Relaxed structures: SrNiPdGaSi

In SrNiPdGaSi, every Ga atom was replaced by Al, Ge or In. Each began in the structure of SrNiPdGaSi, and the atoms and the lattice relaxed within its symmetry.

SrNiPdGaSi (Pma2), relaxed in r2SCAN:
{"group": "Pma2", "cell": {"a": 5.977, "b": 9.94, "c": 6.04}, "sites": [["Ga", "2b", 0, 0.5, 0.0238], ["Ga", "2b", 0, 0.5, 0.475], ["Ni", "2a", 0, 0, 0.0014], ["Ni", "2c", 0.25, 0.3555, 0.2476], ["Pd", "2a", 0, 0, 0.5013], ["Pd", "2c", 0.25, 0.6351, 0.7501], ["Si", "2c", 0.25, 0.1187, 0.2283], ["Si", "2c", 0.25, 0.889, 0.7731], ["Sr", "2c", 0.25, 0.2514, 0.7459], ["Sr", "2c", 0.25, 0.7589, 0.2535]]}

SrNiPdGaSi (Pma2), relaxed in PBEsol:
{"group": "Pma2", "cell": {"a": 5.923, "b": 9.898, "c": 5.983}, "sites": [["Ga", "2b", 0, 0.5, 0.021], ["Ga", "2b", 0, 0.5, 0.4778], ["Ni", "2a", 0, 0, 0.002], ["Ni", "2c", 0.25, 0.3559, 0.2482], ["Pd", "2a", 0, 0, 0.5004], ["Pd", "2c", 0.25, 0.6367, 0.7499], ["Si", "2c", 0.25, 0.1197, 0.229], ["Si", "2c", 0.25, 0.8876, 0.7724], ["Sr", "2c", 0.25, 0.2504, 0.7464], ["Sr", "2c", 0.25, 0.7581, 0.2529]]}

SrNiPdGaSi (Pma2), relaxed in HSE06:
{"group": "Pma2", "cell": {"a": 6.104, "b": 9.617, "c": 6.15}, "sites": [["Ga", "2b", 0, 0.5, 0.0244], ["Ga", "2b", 0, 0.5, 0.4752], ["Ni", "2a", 0, 0, 0.0007], ["Ni", "2c", 0.25, 0.3527, 0.2468], ["Pd", "2a", 0, 0, 0.5013], ["Pd", "2c", 0.25, 0.6377, 0.7513], ["Si", "2c", 0.25, 0.113, 0.2288], ["Si", "2c", 0.25, 0.8952, 0.772], ["Sr", "2c", 0.25, 0.2505, 0.7463], ["Sr", "2c", 0.25, 0.7605, 0.253]]}

SrNiPdAlSi (Pma2), relaxed in PBEsol:
{"group": "Pma2", "cell": {"a": 5.872, "b": 10.128, "c": 5.934}, "sites": [["Al", "2b", 0, 0.5, 0.015], ["Al", "2b", 0, 0.5, 0.4835], ["Ni", "2a", 0, 0, 0.0044], ["Ni", "2c", 0.25, 0.3582, 0.248], ["Pd", "2a", 0, 0, 0.4985], ["Pd", "2c", 0.25, 0.6384, 0.75], ["Si", "2c", 0.25, 0.1211, 0.2288], ["Si", "2c", 0.25, 0.8894, 0.773], ["Sr", "2c", 0.25, 0.2439, 0.7453], ["Sr", "2c", 0.25, 0.7609, 0.2536]]}

SrNiPdAlSi (Pma2), relaxed in HSE06:
{"group": "Pma2", "cell": {"a": 5.993, "b": 9.999, "c": 6.033}, "sites": [["Al", "2b", 0, 0.5, 0.0186], ["Al", "2b", 0, 0.5, 0.4801], ["Ni", "2a", 0, 0, 0.0032], ["Ni", "2c", 0.25, 0.3566, 0.247], ["Pd", "2a", 0, 0, 0.5], ["Pd", "2c", 0.25, 0.6365, 0.7505], ["Si", "2c", 0.25, 0.1166, 0.2279], ["Si", "2c", 0.25, 0.8939, 0.7738], ["Sr", "2c", 0.25, 0.2446, 0.7451], ["Sr", "2c", 0.25, 0.7627, 0.2538]]}

SrNiPdGeSi (Pma2), relaxed in PBEsol:
{"group": "Pma2", "cell": {"a": 5.936, "b": 9.751, "c": 6.03}, "sites": [["Ge", "2b", 0, 0.5, 0.0229], ["Ge", "2b", 0, 0.5, 0.4756], ["Ni", "2a", 0, 0, 0.0026], ["Ni", "2c", 0.25, 0.3627, 0.2484], ["Pd", "2a", 0, 0, 0.5], ["Pd", "2c", 0.25, 0.6317, 0.7495], ["Si", "2c", 0.25, 0.121, 0.2291], ["Si", "2c", 0.25, 0.8876, 0.7725], ["Sr", "2c", 0.25, 0.2549, 0.747], ["Sr", "2c", 0.25, 0.756, 0.2524]]}

SrNiPdGeSi (Pma2), relaxed in HSE06:
{"group": "Pma2", "cell": {"a": 5.986, "b": 9.792, "c": 6.088}, "sites": [["Ge", "2b", 0, 0.5, 0.0289], ["Ge", "2b", 0, 0.5, 0.4701], ["Ni", "2a", 0, 0, 0.0009], ["Ni", "2c", 0.25, 0.3605, 0.248], ["Pd", "2a", 0, 0, 0.5013], ["Pd", "2c", 0.25, 0.6273, 0.7501], ["Si", "2c", 0.25, 0.1162, 0.2281], ["Si", "2c", 0.25, 0.8912, 0.773], ["Sr", "2c", 0.25, 0.2571, 0.7466], ["Sr", "2c", 0.25, 0.7567, 0.2529]]}

SrNiPdInSi (Pma2), relaxed in PBEsol:
{"group": "Pma2", "cell": {"a": 6.068, "b": 10.274, "c": 6.087}, "sites": [["In", "2b", 0, 0.5, 0.0046], ["In", "2b", 0, 0.5, 0.493], ["Ni", "2a", 0, 0, 0.0087], ["Ni", "2c", 0.25, 0.3376, 0.2471], ["Pd", "2a", 0, 0, 0.4951], ["Pd", "2c", 0.25, 0.6695, 0.7502], ["Si", "2c", 0.25, 0.1142, 0.231], ["Si", "2c", 0.25, 0.9027, 0.7718], ["Sr", "2c", 0.25, 0.2341, 0.7468], ["Sr", "2c", 0.25, 0.7678, 0.2518]]}

SrNiPdInSi (Pma2), relaxed in HSE06:
{"group": "Pma2", "cell": {"a": 6.164, "b": 10.27, "c": 6.171}, "sites": [["In", "2b", 0, 0.5, 0.0056], ["In", "2b", 0, 0.5, 0.4925], ["Ni", "2a", 0, 0, 0.008], ["Ni", "2c", 0.25, 0.3322, 0.2457], ["Pd", "2a", 0, 0, 0.4959], ["Pd", "2c", 0.25, 0.6731, 0.7513], ["Si", "2c", 0.25, 0.1082, 0.2293], ["Si", "2c", 0.25, 0.9085, 0.7732], ["Sr", "2c", 0.25, 0.2338, 0.7458], ["Sr", "2c", 0.25, 0.7698, 0.2527]]}

SrNiPdAlSi (Pma2), held on the lattice of SrNiPdGaSi, relaxed in r2SCAN:
{"group": "Pma2", "cell": {"a": 5.977, "b": 9.94, "c": 6.04}, "sites": [["Al", "2b", 0, 0.5, 0.0189], ["Al", "2b", 0, 0.5, 0.4794], ["Ni", "2a", 0, 0, 0.003], ["Ni", "2c", 0.25, 0.3583, 0.2478], ["Pd", "2a", 0, 0, 0.5002], ["Pd", "2c", 0.25, 0.635, 0.7498], ["Si", "2c", 0.25, 0.1199, 0.2281], ["Si", "2c", 0.25, 0.8904, 0.7736], ["Sr", "2c", 0.25, 0.245, 0.7454], ["Sr", "2c", 0.25, 0.7625, 0.2536]]}

SrNiPdAlSi (Pma2), held on the lattice of SrNiPdGaSi, relaxed in PBEsol:
{"group": "Pma2", "cell": {"a": 5.923, "b": 9.898, "c": 5.983}, "sites": [["Al", "2b", 0, 0.5, 0.0166], ["Al", "2b", 0, 0.5, 0.4819], ["Ni", "2a", 0, 0, 0.0036], ["Ni", "2c", 0.25, 0.3583, 0.2483], ["Pd", "2a", 0, 0, 0.4993], ["Pd", "2c", 0.25, 0.6367, 0.7497], ["Si", "2c", 0.25, 0.1209, 0.2289], ["Si", "2c", 0.25, 0.889, 0.7728], ["Sr", "2c", 0.25, 0.2444, 0.746], ["Sr", "2c", 0.25, 0.7617, 0.253]]}

SrNiPdAlSi (Pma2), held on the lattice of SrNiPdGaSi, relaxed in HSE06:
{"group": "Pma2", "cell": {"a": 6.103, "b": 9.621, "c": 6.149}, "sites": [["Al", "2b", 0, 0.5, 0.0213], ["Al", "2b", 0, 0.5, 0.478], ["Ni", "2a", 0, 0, 0.0015], ["Ni", "2c", 0.25, 0.3569, 0.2471], ["Pd", "2a", 0, 0, 0.5008], ["Pd", "2c", 0.25, 0.6348, 0.751], ["Si", "2c", 0.25, 0.1154, 0.2284], ["Si", "2c", 0.25, 0.8945, 0.7726], ["Sr", "2c", 0.25, 0.2451, 0.7459], ["Sr", "2c", 0.25, 0.764, 0.2534]]}
